Monoclinic BaCr2Ga2O7 from first principles

The starting structure is that of BaGa4O7 (C2/c), with the Ga on one of its sites replaced by Cr.

Method
VASP relaxed the atoms and the lattice in PBE+U, with PBE PAW potentials (O, Cr_pv, Ga_d, Ba_sv_GW), a 520 eV cutoff, Gaussian smearing of 0.05 eV, U = 3.7 eV on Cr d and 3×3×4 k-points along the computed cell's own vectors. r2SCAN was run once at that geometry, with no U, from the same starting spins. Its potential for Cr has the 3p shell in the core. The spins are collinear and spin–orbit coupling is left out, so no moment has an orbital part. An atom's moment is the part within a sphere round it, so the atoms' moments needn't add up to the cell's. In a test, such moments on V to Ni lay typically 0.2 to 0.4 μB from measured ordered moments. In a test, a search of spin orders like the one below ended with antiparallel spins for three in four known antiferromagnets, and with parallel ones for seven in eight ferromagnets.

Computing times, on virtual CPUs of a shared Intel Xeon server
Method | k-points | Work | Runs | Total CPU time
PBE+U (VASP) | 3×3×4 | 1 cell of 24 atoms, relaxed | 4 | 4.1 h
r2SCAN (VASP) | 3×3×4 | 1 cell of 24 atoms, fixed geometry | 1 | 91 min
A total includes any relaxation, mostly from another method's geometry, and further runs for band edges, spin states, other properties or references, whose cells and meshes can differ.

The PBE+U formation energy is against the pure elements, each relaxed by the same method but with no U on Cr. It includes the fitted corrections of Wang et al. (2021) that the Materials Project uses: −0.687 eV for each O and −1.999 eV for each Cr. In a test on known compounds, such values lay typically 0.05 eV per atom from measured enthalpies, and over 0.18 in one case of ten. It doesn't show whether the crystal is stable against other compounds.

Results
Net spin moment of the 24-atom cell: PBE+U gives 12.00 μB, r2SCAN gives 12.00 μB
Formation energy: PBE+U gives −2.319 eV/atom
Volume: PBE+U gives 16.02 Å³ per atom

In PBE+U the state given has parallel spins, and a gap at the computed k-points. Its spins started with sizes of 4 μB on Cr. The crystal was first relaxed from a start with parallel spins, and two other patterns of signs were then tried at that geometry. The first state is the one given. The nearest other had antiparallel spins that cancel, and lay within 1 meV per atom of Cr of it, above or below. So small a difference leaves the true order open. The relaxation kept the symmetry of the atoms and their starting spins. Any distortions of under 0.02 Å were then averaged out.

Structure
The crystal is monoclinic (C2/c). Its 24-atom cell in JSON:
{"lattice_angstrom": [[7.0338, -4.7582, 0.1006], [7.0338, 4.7582, 0.1006], [-1.4134, 0.0, 5.7242]], "species": ["O", "O", "O", "O", "O", "O", "O", "O", "O", "O", "O", "O", "O", "O", "Cr", "Cr", "Cr", "Cr", "Ga", "Ga", "Ga", "Ga", "Ba", "Ba"], "fractional": [[0.1358, 0.2325, 0.0665], [0.2325, 0.1358, 0.5665], [0.4031, 0.3441, 0.4413], [0.1306, 0.6432, 0.3444], [0.3441, 0.4031, 0.9413], [0.6432, 0.1306, 0.8444], [0.9652, 0.0348, 0.25], [0.0348, 0.9652, 0.75], [0.3568, 0.8694, 0.1556], [0.6559, 0.5969, 0.0587], [0.8694, 0.3568, 0.6556], [0.5969, 0.6559, 0.5587], [0.7675, 0.8642, 0.4335], [0.8642, 0.7675, 0.9335], [0.2266, 0.4195, 0.1895], [0.4195, 0.2266, 0.6895], [0.5805, 0.7734, 0.3105], [0.7734, 0.5805, 0.8105], [0.1739, 0.0556, 0.247], [0.0556, 0.1739, 0.747], [0.9444, 0.8261, 0.253], [0.8261, 0.9444, 0.753], [0.6796, 0.3204, 0.25], [0.3204, 0.6796, 0.75]]}

Spin moments in μB, in the same order of atoms:
PBE+U: 0.00 0.00 −0.06 −0.01 −0.06 −0.01 0.00 0.00 −0.01 −0.06 −0.01 −0.06 0.00 0.00 2.94 2.94 2.94 2.94 0.01 0.01 0.01 0.01 0.00 0.00
r2SCAN: 0.01 0.01 −0.04 0.01 −0.04 0.01 0.00 0.00 0.01 −0.04 0.01 −0.04 0.01 0.01 2.87 2.87 2.87 2.87 0.02 0.02 0.02 0.02 0.00 0.00